Monoclinic Pt4RuIrNi2Si8 from first principles

This crystal was modelled from Pt2PdNiSi4 (Pm; itself made from PtSi by substitution) by replacing Pd by Ir, then replacing 50% of the Ir by Ru in an ordered pattern.

How was it computed?
The DFT code relaxed the cell in PBEsol, with the DFT code's soft PAW datasets, plane waves to 420 eV, Gaussian smearing of 0.1 eV. A copy was also relaxed with the machine-learned potential SevenNet-0.

Computing times, on virtual CPUs of a shared Intel Xeon (Granite Rapids) server
Method | k-points | One run
PBEsol | 5×5×5 | 4 min on 1 CPU
r2SCAN | 5×5×5 | 9.3 min on 2 CPUs
SevenNet-0 | n/a | under 1 s on 1 CPU
One run is the wall time to compute the 16-atom cell from scratch, at fixed geometry with those k-points, plus any analysis of its bands, orbitals and charges, which differs between methods.

The density of states is a broadened average over interpolated bands, and can be 20% or more from the value at the Fermi level itself. The properties listed below are for a state with no moment on Ni.

Where are the atoms?
The crystal is monoclinic (Cm). Its primitive cell in fractional coordinates:
a, b, c = 6.405, 6.405, 6.877 Å; α, β, γ = 74.51°, 73.74°, 114.38°
Si 0.7087 0.3727 0.9253
Si 0.202 0.866 0.9253
Si 0.5384 0.8734 0.0882
Si 0.0412 0.3796 0.0792
Si 0.1151 0.3106 0.5777
Si 0.6117 0.8071 0.5777
Si 0.1386 0.9427 0.4188
Si 0.6389 0.4464 0.4147
Ni 0.096 0.5988 0.3025
Ni 0.5986 0.1015 0.3025
Ru 0.1587 0.6534 0.6879
Ir 0.6569 0.1536 0.6896
Pt 0.901 0.903 0.2002
Pt 0.3968 0.3988 0.2002
Pt 0.3492 0.3458 0.805
Pt 0.8482 0.8468 0.8049

What does the calculation predict?
Property | Method and value
Formation energy (eV/atom) | PBEsol gives −0.715, SevenNet-0 gives −0.653
Volume per atom (Å³) | PBEsol gives 13.86, SevenNet-0 gives 14.27
Density of states within 0.4 eV of E_F (states/eV per atom) | PBEsol gives 0.27

It has no band gap in PBEsol.

What is known of its stability?
At 0 K, SevenNet-0 finds a vibration that is very soft or unstable.